Relaxed structures from a DFT study of Ni on Al's site in AlP (F-43m)

They can include metastable forms and reference structures, such as a clean host or a free molecule. Learned potentials proposed many of the starting structures, and made any amorphous part.

A periodic cell (Al26NiP27, charge -1, atomic moments summing to 1.5 μB), relaxed in r2SCAN:
54
Lattice="-8.2175 0 8.2175 0 8.2175 8.2175 -8.2175 8.2175 0" pbc="T T T"
Al -2.726 5.457 2.731
P -4.107 4.104 4.11
P -6.839 6.84 4.12
P -9.586 9.586 4.116
Al -5.486 5.456 5.491
Al -8.211 8.21 5.479
Al -10.95 10.958 5.486
P -4.114 6.843 6.842
P -12.32 9.584 6.849
P -9.586 12.341 6.847
P -6.855 4.079 6.855
P -9.584 6.842 6.851
P -6.849 9.596 6.85
Ni -8.225 0.11 8.211
Al -8.217 5.455 8.219
Al -10.956 8.21 8.224
Al -5.476 8.212 8.213
Al -13.71 10.916 8.246
Al -8.216 10.973 8.219
Al -10.924 13.736 8.234
P -9.511 15.139 9.52
P -9.579 4.078 9.581
P -12.316 6.841 9.597
P -6.85 6.843 9.583
P -15.068 9.509 9.585
P -9.585 9.595 9.587
P -4.112 9.585 9.587
P -12.323 12.338 9.581
P -6.846 12.34 9.589
Al -16.404 10.915 10.943
Al -8.234 13.734 10.931
Al -10.924 16.423 10.928
Al -13.69 8.224 10.964
Al -8.221 8.211 10.958
Al -10.959 10.967 10.96
Al -5.482 10.957 10.952
Al -13.692 13.691 10.961
P -9.593 6.843 12.32
P -12.327 9.598 12.324
P -6.849 9.586 12.322
P -15.072 12.337 12.331
P -9.583 12.339 12.32
P -12.327 15.076 12.325
Al -10.962 8.23 13.69
Al -8.25 10.922 13.706
Al -13.692 10.967 13.693
Al -16.416 13.738 13.727
Al -10.962 13.691 13.691
Al -13.726 16.423 13.727
P -9.591 9.528 15.06
P -12.333 12.339 15.07
P -15.133 15.14 15.143
Al -10.946 10.922 16.404
Al -13.722 13.734 16.421

A periodic cell (Al26NiP27, charge +1), relaxed in r2SCAN:
54
Lattice="-8.2175 0 8.2175 0 8.2175 8.2175 -8.2175 8.2175 0" pbc="T T T"
Al -5.501 5.526 0.028
Al -2.738 0.055 2.722
Al -2.734 5.417 2.721
Al -8.196 5.524 2.722
Al -8.225 10.904 2.736
Al -5.426 8.163 2.793
P -4.116 4.08 4.103
P -6.841 6.831 4.143
P -9.583 9.571 4.131
Al -2.802 8.178 5.415
Al -5.499 0.055 5.479
Al -2.737 2.744 5.48
Al -5.499 5.417 5.485
Al -0.043 5.529 5.485
Al -8.218 8.195 5.501
Al -5.495 10.96 5.479
P -4.155 6.836 6.823
P -6.863 9.596 6.842
P -9.592 12.34 6.843
P -6.875 4.041 6.853
P -9.587 6.818 6.851
P -12.307 9.571 6.851
Ni -8.226 0.159 8.211
Al -8.224 5.439 8.212
Al -2.73 5.531 8.172
Al -10.937 8.196 8.218
Al -5.514 8.201 8.199
Al -13.705 10.901 8.208
Al -2.753 10.904 8.202
Al -8.226 10.963 8.21
P -9.49 15.189 9.483
P -9.581 4.042 9.563
P -12.293 6.832 9.596
P -6.867 6.827 9.568
P -15.061 9.389 9.6
P -9.595 9.596 9.573
P -4.145 9.572 9.567
P -12.328 12.336 9.574
P -6.862 12.34 9.576
Al -5.496 5.475 10.94
Al -8.236 8.201 10.921
Al -10.958 10.96 10.939
Al -5.496 10.964 10.939
P -9.613 6.836 12.28
P -12.336 9.613 12.316
P -6.868 9.574 12.289
P -15.077 12.337 12.329
P -9.598 12.338 12.306
P -12.34 15.061 12.315
Al -8.238 10.905 13.68
Al -10.963 13.693 13.691
P -9.606 9.408 15.042
P -12.348 12.338 15.058
P -15.173 15.188 15.161

A periodic cell (Al26NiP27, charge +1, atomic moments summing to 1.4 μB), relaxed in r2SCAN:
54
Lattice="-8.2175 0 8.2175 0 8.2175 8.2175 -8.2175 8.2175 0" pbc="T T T"
Al -5.481 5.475 0.032
Al -2.719 0.047 2.721
Al -5.472 2.735 2.746
Al -8.188 5.474 2.74
Al -2.748 5.484 2.744
Al -5.489 8.221 2.731
P -4.109 4.105 4.108
P -6.845 6.851 4.109
P -9.571 9.589 4.112
Al -5.499 0.047 5.496
Al -8.207 2.742 5.498
Al -2.747 2.735 5.471
Al -10.948 5.489 5.487
Al -5.472 5.484 5.471
Al -0.031 5.476 5.478
Al -8.207 8.215 5.484
P -6.851 4.127 6.849
P -9.586 6.861 6.849
P -4.109 6.851 6.843
P -6.842 9.591 6.843
P -9.589 12.302 6.844
P -12.325 9.587 6.863
Al -10.935 2.742 8.231
Al -5.496 2.746 8.203
Al -8.217 5.497 8.218
Al -2.736 5.476 8.183
Al -10.953 8.214 8.227
Al -5.481 8.215 8.208
Al -8.217 10.94 8.218
Ni -8.213 16.419 8.221
P -15.132 9.521 9.522
P -9.521 15.088 9.523
P -9.584 4.126 9.586
P -12.328 6.853 9.59
P -6.848 6.86 9.586
P -9.593 9.591 9.592
P -4.11 9.588 9.572
P -12.329 12.329 9.595
P -6.847 12.303 9.589
Al -8.228 2.746 10.941
Al -5.484 5.492 10.951
Al -8.226 8.214 10.952
Al -10.958 10.955 10.962
P -9.592 6.851 12.324
P -12.324 9.588 12.328
P -6.864 9.588 12.323
P -15.056 12.329 12.324
P -9.592 12.329 12.332
P -12.324 15.07 12.328
Al -10.942 8.22 13.708
Al -13.689 10.955 13.695
P -9.514 9.515 15.136
P -12.32 12.328 15.061
P -15.131 15.088 15.129

A periodic cell (Al26NiP27, charge +3), relaxed in r2SCAN:
54
Lattice="-8.2175 0 8.2175 0 8.2175 8.2175 -8.2175 8.2175 0" pbc="T T T"
Al -5.477 5.48 0.045
Al -2.721 2.735 0.06
Al -5.467 2.766 2.728
Al -2.757 5.49 2.737
Al -2.757 0.06 2.771
Al -0.072 2.746 2.752
Al -8.17 5.472 2.769
Al -5.488 8.189 2.75
P -4.109 4.12 4.109
P -6.859 6.859 4.135
P -9.589 9.584 4.146
Al -5.46 0.061 5.447
Al -0.054 5.475 5.45
Al -8.145 2.743 5.466
Al -2.748 2.766 5.486
Al -10.939 5.475 5.499
Al -5.46 5.493 5.477
Al -8.22 8.216 5.516
Al -2.727 8.19 5.466
Al -5.484 10.946 5.488
P -6.847 4.127 6.849
P -9.593 6.845 6.86
P -4.101 6.868 6.854
P -12.312 9.58 6.852
P -6.847 9.592 6.853
P -9.572 12.326 6.858
Al -5.49 2.736 8.157
Al -8.213 5.5 8.216
Al -2.744 5.482 8.172
Al -10.941 8.217 8.223
Al -5.493 8.221 8.213
Al -8.216 10.944 8.219
Ni -8.216 16.376 8.224
P -15.193 9.491 9.497
P -9.582 4.132 9.584
P -6.842 6.848 9.576
P -12.335 6.865 9.581
P -9.589 9.591 9.581
P -4.118 9.58 9.582
P -12.33 12.311 9.595
P -6.864 12.328 9.581
P -9.516 15.152 9.557
Al -5.495 5.48 10.938
Al -8.213 8.22 10.92
Al -10.95 10.942 10.952
P -9.577 6.86 12.298
P -12.328 9.594 12.329
P -6.843 9.586 12.29
P -15.053 12.312 12.318
P -9.599 12.307 12.338
P -12.325 15.03 12.328
P -12.32 12.311 15.064
P -15.141 15.159 15.097
P -9.45 9.483 15.159

A periodic cell (Al26NiP27, charge -3), relaxed in r2SCAN:
54
Lattice="-8.2175 0 8.2175 0 8.2175 8.2175 -8.2175 8.2175 0" pbc="T T T"
Ni -8.217 8.218 0.003
P -4.112 4.123 4.109
P -6.85 6.854 4.092
P -9.592 9.591 4.1
Al -5.489 5.493 5.49
Al -8.216 8.217 5.46
Al -10.95 10.962 5.484
P -6.846 4.092 6.848
P -9.59 6.847 6.846
P -12.336 9.593 6.841
P -6.844 9.597 6.844
P -9.587 12.348 6.848
P -4.093 6.854 6.852
Al -8.216 5.456 8.216
Al -10.975 8.219 8.218
Al -5.461 8.217 8.218
Al -8.216 10.979 8.218
Al -13.75 10.894 8.283
Al -10.902 13.75 8.282
P -15.161 9.493 9.494
P -9.508 15.153 9.509
P -9.585 4.096 9.588
P -6.847 6.847 9.59
P -12.341 6.853 9.583
P -9.59 9.597 9.591
P -4.097 9.591 9.591
P -12.332 12.327 9.572
P -6.849 12.35 9.586
Al -10.948 5.49 10.947
Al -13.755 8.287 10.896
Al -16.371 10.895 10.902
Al -5.484 10.96 10.948
Al -8.283 13.752 10.903
Al -10.908 16.375 10.911
Al -8.216 8.22 10.976
Al -10.974 10.968 10.978
Al -13.686 13.675 10.968
P -9.583 6.852 12.34
P -12.325 9.569 12.328
P -6.841 9.594 12.337
P -15.081 12.328 12.32
P -9.57 12.324 12.333
P -12.326 15.071 12.326
Al -13.675 10.969 13.677
Al -10.965 13.672 13.686
Al -13.743 16.375 13.744
Al -10.892 8.287 13.758
Al -8.284 10.891 13.755
Al -16.37 13.751 13.751
P -12.319 12.326 15.082
P -15.145 15.154 15.145
P -9.487 9.487 15.167
Al -10.897 10.894 16.37
Al -13.75 13.751 16.37

A periodic cell (Al26NiP27, charge -2, atomic moments summing to 0.8 μB), relaxed in r2SCAN:
54
Lattice="-8.2175 0 8.2175 0 8.2175 8.2175 -8.2175 8.2175 0" pbc="T T T"
P -4.104 4.106 4.104
P -6.845 6.842 4.095
P -9.578 9.59 4.09
Al -5.477 5.481 5.479
Al -8.21 8.215 5.458
Al -10.956 10.939 5.474
P -6.844 4.105 6.846
P -4.091 6.842 6.845
P -9.585 6.853 6.843
P -6.836 9.588 6.839
P -9.588 12.317 6.838
P -12.341 9.588 6.85
Ni -8.209 0.04 8.215
Al -8.212 5.47 8.215
Al -10.972 8.213 8.218
Al -5.453 8.214 8.211
Al -8.213 10.958 8.214
Al -10.907 13.721 8.249
Al -13.736 10.925 8.268
P -15.115 9.527 9.535
P -9.491 15.11 9.495
P -9.58 4.105 9.584
P -12.339 6.845 9.583
P -6.839 6.854 9.586
P -9.589 9.587 9.589
P -4.086 9.588 9.579
P -12.321 12.332 9.577
P -6.839 12.318 9.588
Al -10.95 5.482 10.947
Al -13.733 8.26 10.918
Al -16.376 10.926 10.913
Al -8.249 13.722 10.911
Al -10.895 16.393 10.9
Al -8.217 8.213 10.972
Al -5.473 10.939 10.953
Al -10.964 10.964 10.971
Al -13.68 13.688 10.962
P -9.584 6.842 12.335
P -12.32 9.573 12.324
P -6.849 9.589 12.339
P -15.064 12.334 12.323
P -9.573 12.332 12.326
P -12.321 15.082 12.324
Al -10.911 8.259 13.733
Al -8.266 10.923 13.738
Al -13.673 10.964 13.68
Al -16.395 13.721 13.734
Al -10.96 13.686 13.685
Al -13.748 16.393 13.747
P -9.525 9.523 15.117
P -12.319 12.332 15.071
P -15.153 15.11 15.149
Al -10.905 10.923 16.379
Al -13.737 13.722 16.396

A periodic cell (Al26NiP27, atomic moments summing to 0.8 μB), relaxed in r2SCAN:
54
Lattice="-8.2175 0 8.2175 0 8.2175 8.2175 -8.2175 8.2175 0" pbc="T T T"
Al -5.501 5.499 0.023
Al -2.688 0.035 2.696
Al -2.734 5.449 2.734
Al -8.196 5.496 2.726
Al -5.464 8.221 2.76
P -4.108 4.09 4.111
P -6.832 6.838 4.124
P -9.563 9.584 4.114
Al -5.528 0.035 5.523
Al -10.957 5.495 5.48
Al -5.481 5.45 5.487
Al -0.021 5.501 5.497
Al -8.201 8.207 5.486
Al -10.96 10.939 5.477
P -4.114 6.842 6.833
P -6.843 9.596 6.848
P -9.592 12.308 6.84
P -6.858 4.084 6.856
P -9.581 6.853 6.856
P -12.327 9.582 6.87
Ni -8.224 0.113 8.213
Al -8.216 5.467 8.218
Al -2.711 5.503 8.195
Al -10.955 8.206 8.233
Al -5.478 8.207 8.204
Al -13.715 10.936 8.244
Al -8.215 10.956 8.22
P -9.465 15.115 9.485
P -9.576 4.085 9.578
P -12.318 6.839 9.604
P -6.854 6.854 9.579
P -15.08 9.484 9.584
P -9.59 9.596 9.588
P -4.105 9.583 9.566
P -12.321 12.349 9.588
P -6.839 12.309 9.598
Al -16.406 10.94 10.945
Al -5.477 5.496 10.955
Al -8.231 8.208 10.952
Al -5.471 10.939 10.96
Al -10.958 10.969 10.957
P -9.602 6.84 12.313
P -12.327 9.608 12.325
P -6.87 9.586 12.323
P -15.059 12.35 12.332
P -9.594 12.351 12.319
P -12.327 15.092 12.326
Al -10.968 8.227 13.677
Al -8.25 10.944 13.704
Al -13.694 10.969 13.696
P -9.578 9.503 15.064
P -12.333 12.35 15.062
P -15.178 15.115 15.178
Al -10.94 10.941 16.404

A periodic cell (Al26NiP27, atomic moments summing to 2.1 μB), relaxed in r2SCAN:
54
Lattice="-8.2175 0 8.2175 0 8.2175 8.2175 -8.2175 8.2175 0" pbc="T T T"
Al -2.717 2.721 0.009
Al -5.481 5.487 0.005
Al -2.732 0.015 2.731
Al -5.478 2.75 2.74
Al -0.008 2.724 2.72
Al -8.216 5.487 2.735
P -4.109 4.121 4.108
P -6.851 6.856 4.107
P -9.588 9.593 4.114
Al -5.485 0.015 5.487
Al -8.211 2.721 5.501
Al -2.74 2.75 5.476
Al -10.952 5.47 5.483
Al -5.478 5.487 5.475
Al -0.004 5.488 5.483
Al -8.216 8.218 5.48
P -6.847 4.12 6.846
P -9.587 6.851 6.847
P -4.111 6.856 6.848
P -12.319 9.593 6.847
P -6.848 9.593 6.848
P -9.585 12.331 6.849
Al -5.497 2.724 8.207
Al -8.217 5.481 8.218
Al -2.735 5.488 8.211
Al -10.953 8.218 8.219
Al -5.48 8.218 8.217
Al -8.217 10.958 8.218
Ni -8.214 16.408 8.221
P -15.122 9.535 9.53
P -9.588 4.12 9.589
P -12.326 6.856 9.585
P -6.847 6.851 9.588
P -9.586 9.592 9.588
P -4.116 9.593 9.588
P -12.33 12.32 9.587
P -6.85 12.332 9.585
P -9.552 15.106 9.55
Al -13.709 8.224 10.943
Al -10.958 5.488 10.959
Al -5.481 5.472 10.954
Al -8.217 8.218 10.956
Al -10.958 10.953 10.963
P -9.586 6.856 12.327
P -12.324 9.585 12.328
P -6.847 9.593 12.321
P -15.065 12.32 12.323
P -9.584 12.319 12.333
P -12.325 15.06 12.327
Al -10.939 8.224 13.714
Al -13.69 10.953 13.694
P -9.525 9.53 15.129
P -12.319 12.319 15.068
P -15.1 15.106 15.102

A periodic cell (Al26NiP27, charge +2, atomic moments summing to 0.7 μB), relaxed in r2SCAN:
54
Lattice="-8.2175 0 8.2175 0 8.2175 8.2175 -8.2175 8.2175 0" pbc="T T T"
Al -5.471 5.49 0.033
Al -2.756 0.055 2.742
Al -0.043 2.709 2.728
Al -8.183 5.489 2.742
Al -2.741 5.453 2.73
Al -5.461 8.176 2.75
P -4.112 4.093 4.096
P -6.845 6.841 4.124
P -9.587 9.571 4.127
Al -2.763 8.19 5.447
Al -5.471 0.055 5.453
Al -2.739 2.753 5.472
Al -5.479 5.451 5.469
Al -0.045 5.494 5.457
Al -8.216 8.2 5.494
Al -5.49 10.941 5.474
P -6.863 4.084 6.843
P -9.586 6.826 6.84
P -4.135 6.848 6.832
P -12.303 9.57 6.841
P -6.858 9.586 6.84
P -9.581 12.329 6.844
Al -5.486 2.708 8.164
Al -8.221 5.467 8.208
Al -2.749 5.494 8.16
Al -10.933 8.2 8.21
Al -5.507 8.207 8.202
Ni -0.007 8.204 8.202
Al -8.219 10.949 8.208
Al -2.747 10.93 8.237
P -15.128 9.439 9.52
P -9.527 15.144 9.526
P -9.584 4.084 9.567
P -12.303 6.843 9.582
P -6.857 6.833 9.57
P -9.587 9.586 9.567
P -4.138 9.573 9.572
P -12.333 12.312 9.579
P -6.86 12.331 9.57
Al -5.495 5.473 10.932
Al -8.226 8.206 10.919
Al -10.951 10.941 10.936
Al -5.489 10.969 10.94
P -9.596 6.848 12.294
P -12.333 9.595 12.31
P -6.858 9.574 12.291
P -15.065 12.312 12.313
P -9.597 12.314 12.312
P -12.331 15.038 12.315
Al -8.197 10.93 13.682
Al -10.949 13.685 13.695
P -12.333 12.314 15.048
P -9.534 9.454 15.111
P -15.12 15.143 15.118

A periodic cell (Al63NiP64, charge -1, atomic moments summing to 1.5 μB), relaxed in r2SCAN:
128
Lattice="-10.9567 0 10.9567 0 10.9567 10.9567 -10.9567 10.9567 0" pbc="T T T"
Al -10.969 8.267 2.704
P -4.107 4.106 4.108
P -6.846 6.847 4.111
P -9.577 9.586 4.115
P -12.324 12.325 4.108
Al -5.478 0 5.479
Al -5.477 5.475 5.479
Al -8.221 8.215 5.482
Al -10.951 10.955 5.471
Al -13.688 13.692 5.476
P -6.849 4.106 6.85
P -4.109 6.848 6.848
P -12.324 9.588 6.849
P -6.846 9.587 6.848
P -9.586 12.33 6.848
P -12.323 15.071 6.848
P -9.588 6.839 6.853
P -15.064 12.327 6.85
Al -8.229 5.457 8.23
Al -10.958 8.212 8.218
Al -5.479 8.216 8.224
Al -13.695 10.954 8.219
Al -8.215 10.959 8.216
Al -16.438 13.691 8.226
Al -10.952 13.703 8.219
Al -13.689 16.444 8.225
P -9.594 4.081 9.593
P -12.325 6.842 9.589
P -6.852 6.839 9.588
P -15.065 9.588 9.59
P -9.587 9.587 9.587
P -4.111 9.589 9.579
P -17.806 12.324 9.589
P -12.325 12.331 9.589
P -6.848 12.331 9.587
P -15.066 15.071 9.59
P -9.587 15.079 9.588
P -12.327 17.82 9.586
Ni -10.967 0.12 10.947
Al -19.211 8.267 10.945
Al -10.957 5.456 10.957
Al -13.696 8.212 10.956
Al -8.218 8.212 10.958
Al -16.443 10.955 10.962
Al -10.956 10.957 10.957
Al -5.47 10.957 10.953
Al -19.2 13.65 10.986
Al -13.695 13.703 10.961
Al -8.218 13.703 10.954
Al -16.432 16.44 10.967
Al -10.956 16.459 10.958
Al -13.654 19.228 10.972
P -12.32 4.081 12.32
P -15.061 6.839 12.326
P -9.589 6.841 12.324
P -17.799 9.586 12.337
P -12.327 9.587 12.327
P -6.848 9.588 12.323
P -20.539 12.254 12.332
P -15.065 12.33 12.327
P -9.588 12.331 12.325
P -4.106 12.325 12.324
P -17.809 15.061 12.324
P -12.326 15.079 12.326
P -6.846 15.071 12.325
P -15.053 17.828 12.317
P -9.584 17.818 12.33
P -12.248 20.617 12.258
Al -13.683 5.457 13.684
Al -16.431 8.215 13.692
Al -10.955 8.212 13.696
Al -19.166 10.969 13.705
Al -13.698 10.959 13.699
Al -8.218 10.955 13.695
Al -21.884 13.651 13.671
Al -16.436 13.701 13.701
Al -10.96 13.703 13.696
Al -5.473 13.691 13.688
Al -19.172 16.429 13.698
Al -8.223 16.442 13.691
Al -13.695 16.456 13.695
Al -16.428 19.178 13.695
Al -13.653 21.898 13.655
P -12.325 6.839 15.061
P -15.066 9.587 15.068
P -9.59 9.588 15.065
P -17.793 12.331 15.077
P -12.326 12.331 15.066
P -6.849 12.327 15.064
P -20.546 15.061 15.062
P -15.063 15.079 15.062
P -9.589 15.071 15.067
P -17.807 17.812 15.064
P -12.317 17.826 15.054
P -15.055 20.555 15.055
Al -13.689 8.216 16.435
Al -8.219 8.222 16.442
Al -16.436 10.963 16.435
Al -10.961 10.956 16.444
Al -19.17 13.7 16.434
Al -13.701 13.702 16.436
Al -8.225 13.691 16.44
Al -21.903 16.44 16.439
Al -16.436 16.443 16.435
Al -10.968 16.441 16.431
Al -13.695 19.178 16.427
P -12.334 9.589 17.803
P -15.08 12.333 17.791
P -9.59 12.325 17.807
P -17.808 15.079 17.807
P -12.326 15.067 17.804
P -20.553 17.827 17.817
P -15.066 17.813 17.805
P -17.815 20.555 17.815
Al -13.706 10.975 19.164
Al -16.435 13.702 19.169
Al -10.989 13.66 19.192
Al -13.699 16.431 19.171
Al -19.175 16.456 19.175
Al -21.898 19.228 19.216
Al -16.443 19.178 19.175
Al -19.216 21.898 19.217
P -12.343 12.277 20.527
P -15.066 15.066 20.545
P -17.817 17.827 20.553
P -20.612 20.617 20.622
Al -13.677 13.659 21.882
Al -16.44 16.441 21.903

A periodic cell (Al63NiP64, charge +1, atomic moments summing to 1.4 μB), relaxed in r2SCAN:
128
Lattice="-10.9567 0 10.9567 0 10.9567 10.9567 -10.9567 10.9567 0" pbc="T T T"
Al -5.479 5.479 0.01
Al -8.232 8.223 0.028
Al -2.703 0.034 2.705
Al -5.476 2.74 2.738
Al -8.211 5.465 2.746
Al -2.743 5.486 2.742
Al -10.929 8.222 2.728
Al -5.479 8.216 2.744
Al -8.233 10.956 2.726
P -4.106 4.104 4.106
P -6.848 6.843 4.109
P -9.583 9.588 4.111
P -12.309 12.326 4.109
Al -5.478 0.019 5.478
Al -8.219 2.74 5.479
Al -2.739 2.74 5.477
Al -10.947 5.479 5.478
Al -5.479 5.475 5.477
Al -0.01 5.479 5.479
Al -13.688 8.224 5.479
Al -8.212 8.215 5.479
Al -2.746 8.215 5.476
Al -10.946 10.954 5.487
Al -5.478 10.955 5.478
P -6.851 4.104 6.849
P -4.11 6.842 6.846
P -9.588 6.852 6.849
P -12.325 9.59 6.847
P -6.848 9.586 6.847
P -9.58 12.331 6.846
P -12.325 15.057 6.847
P -15.062 12.324 6.852
Al -10.953 2.737 8.237
Al -5.481 2.74 8.218
Al -13.693 5.485 8.22
Al -8.215 5.486 8.213
Al -2.747 5.465 8.209
Al -16.435 8.223 8.225
Al -10.954 8.225 8.219
Al -5.479 8.215 8.211
Al -0.029 8.223 8.228
Al -13.691 10.955 8.222
Al -8.216 10.957 8.216
Al -2.722 10.955 8.232
Al -10.954 13.691 8.218
Al -8.217 16.435 8.218
Al -8.254 0.034 8.251
P -9.592 4.12 9.59
P -12.328 6.858 9.585
P -6.849 6.852 9.587
P -15.067 9.59 9.588
P -9.586 9.593 9.586
P -4.11 9.589 9.582
P -17.807 12.325 9.603
P -12.326 12.328 9.587
P -6.846 12.331 9.58
P -15.067 15.057 9.588
P -9.582 15.063 9.582
P -12.328 17.782 9.584
Al -5.478 5.479 10.945
Al -2.725 8.224 10.926
Al -5.485 10.954 10.946
Ni -10.955 0.005 10.958
Al -13.673 2.736 10.962
Al -8.24 2.737 10.95
Al -10.957 5.5 10.957
Al -13.695 8.225 10.959
Al -8.218 8.225 10.954
Al -16.428 10.954 10.967
Al -10.957 10.959 10.956
Al -13.695 13.691 10.959
Al -8.218 13.691 10.954
Al -10.956 16.417 10.957
P -12.322 4.12 12.322
P -15.065 6.853 12.325
P -9.585 6.858 12.328
P -17.804 9.589 12.33
P -12.327 9.592 12.326
P -6.846 9.59 12.325
P -20.604 12.266 12.269
P -15.068 12.331 12.333
P -9.587 12.327 12.325
P -4.107 12.325 12.309
P -17.814 15.062 12.326
P -12.332 15.063 12.331
P -6.847 15.057 12.324
P -15.056 17.814 12.325
P -9.585 17.783 12.329
P -12.25 20.57 12.252
Al -10.961 2.739 13.677
Al -8.219 5.487 13.694
Al -10.959 8.225 13.694
Al -5.478 8.224 13.688
Al -13.697 10.957 13.697
Al -8.222 10.955 13.69
Al -16.439 13.697 13.698
Al -10.959 13.691 13.695
Al -13.695 16.436 13.696
P -15.044 20.549 15.044
P -12.325 6.852 15.063
P -15.066 9.587 15.065
P -9.588 9.59 15.066
P -17.812 12.324 15.058
P -12.334 12.331 15.066
P -6.852 12.323 15.06
P -20.543 15.064 15.057
P -15.069 15.069 15.069
P -9.589 15.057 15.066
P -17.805 17.814 15.065
P -12.325 17.813 15.057
Al -8.225 8.224 16.435
Al -10.967 10.954 16.426
Al -19.171 13.697 16.431
Al -13.697 13.697 16.44
Al -16.434 16.445 16.435
P -12.331 9.588 17.801
P -15.057 12.324 17.812
P -9.604 12.326 17.804
P -17.8 15.069 17.801
P -12.326 15.063 17.813
P -20.545 17.813 17.813
P -15.064 17.813 17.805
P -17.825 20.549 17.826
Al -16.429 13.697 19.172
P -15.055 15.062 20.545
P -17.814 17.814 20.545
P -12.264 12.263 20.603
P -20.621 20.57 20.616

A periodic cell (Al63NiP64, charge -2, atomic moments summing to 0.9 μB), relaxed in r2SCAN:
128
Lattice="-10.9567 0 10.9567 0 10.9567 10.9567 -10.9567 10.9567 0" pbc="T T T"
P -4.107 4.106 4.107
P -6.85 6.847 4.108
P -9.59 9.588 4.092
P -12.317 12.326 4.086
Al -5.48 5.474 5.478
Al -8.228 8.226 5.467
Al -10.955 10.956 5.457
Al -13.685 13.68 5.462
P -9.586 6.848 6.848
P -4.11 6.847 6.848
P -12.326 9.59 6.843
P -6.847 9.584 6.847
P -15.068 12.329 6.848
P -9.586 12.326 6.842
P -12.33 15.061 6.844
P -6.852 4.106 6.851
Al -8.229 5.467 8.229
Al -10.96 8.216 8.214
Al -5.467 8.227 8.228
Al -13.701 10.953 8.214
Al -8.213 10.959 8.213
Al -16.454 13.68 8.231
Al -10.954 13.695 8.213
Al -13.691 16.437 8.224
P -9.592 4.097 9.592
P -12.328 6.848 9.587
P -6.848 6.848 9.586
P -15.072 9.59 9.588
P -9.586 9.588 9.586
P -4.091 9.588 9.589
P -17.833 12.325 9.597
P -12.329 12.327 9.586
P -6.842 12.325 9.586
P -15.071 15.061 9.585
P -9.586 15.065 9.586
P -12.328 17.806 9.586
Ni -10.953 0.049 10.953
Al -10.957 5.466 10.958
Al -13.701 8.216 10.954
Al -8.214 8.216 10.96
Al -16.459 10.956 10.959
Al -10.958 10.956 10.957
Al -5.455 10.956 10.955
Al -19.223 13.662 11.012
Al -13.703 13.695 10.961
Al -8.212 13.695 10.953
Al -16.433 16.436 10.966
Al -10.957 16.445 10.957
Al -13.648 19.209 10.993
P -12.238 20.587 12.241
P -12.322 4.099 12.323
P -15.067 6.849 12.328
P -9.586 6.849 12.328
P -17.824 9.588 12.324
P -12.329 9.588 12.328
P -6.843 9.59 12.326
P -20.592 12.276 12.287
P -15.073 12.325 12.328
P -9.587 12.327 12.328
P -4.083 12.325 12.317
P -17.805 15.069 12.325
P -12.328 15.065 12.328
P -6.844 15.061 12.329
P -15.062 17.81 12.322
P -9.587 17.806 12.327
Al -13.631 21.87 13.633
Al -13.686 5.467 13.686
Al -16.449 8.227 13.686
Al -10.955 8.216 13.7
Al -19.216 11 13.657
Al -13.702 10.959 13.701
Al -8.214 10.953 13.7
Al -21.861 13.666 13.653
Al -16.446 13.698 13.702
Al -10.961 13.695 13.702
Al -5.461 13.68 13.684
Al -19.17 16.431 13.701
Al -13.699 16.443 13.699
Al -8.224 16.437 13.69
Al -16.423 19.174 13.697
Al -10.993 19.209 13.65
P -12.329 6.848 15.066
P -15.068 9.584 15.067
P -9.588 9.59 15.071
P -17.806 12.321 15.066
P -12.328 12.325 15.072
P -6.847 12.328 15.067
P -20.547 15.071 15.067
P -15.066 15.067 15.066
P -9.585 15.062 15.07
P -17.802 17.812 15.068
P -12.322 17.809 15.062
P -15.053 20.555 15.053
Al -13.688 8.226 16.447
Al -16.436 10.968 16.436
Al -19.17 13.699 16.425
Al -13.701 13.698 16.447
Al -21.906 16.436 16.438
Al -16.435 16.436 16.436
Al -10.966 16.435 16.433
Al -19.173 19.173 16.447
Al -13.697 19.173 16.424
Al -16.435 21.905 16.435
Al -10.959 10.955 16.458
Al -8.231 13.68 16.452
P -12.325 9.586 17.821
P -15.065 12.32 17.806
P -9.597 12.325 17.83
P -17.804 15.066 17.805
P -12.324 15.069 17.805
P -20.548 17.807 17.807
P -15.067 17.811 17.804
P -17.817 20.554 17.817
Al -13.655 10.999 19.214
Al -16.424 13.698 19.171
Al -11.011 13.662 19.221
Al -19.172 16.442 19.172
Al -13.701 16.429 19.171
Al -21.878 19.206 19.217
Al -16.447 19.173 19.174
Al -19.239 21.867 19.237
P -15.066 15.069 20.548
P -17.808 17.808 20.548
P -12.283 12.274 20.589
P -20.632 20.58 20.627
Al -13.649 13.664 21.861
Al -16.437 16.436 21.905
Al -19.221 19.208 21.877
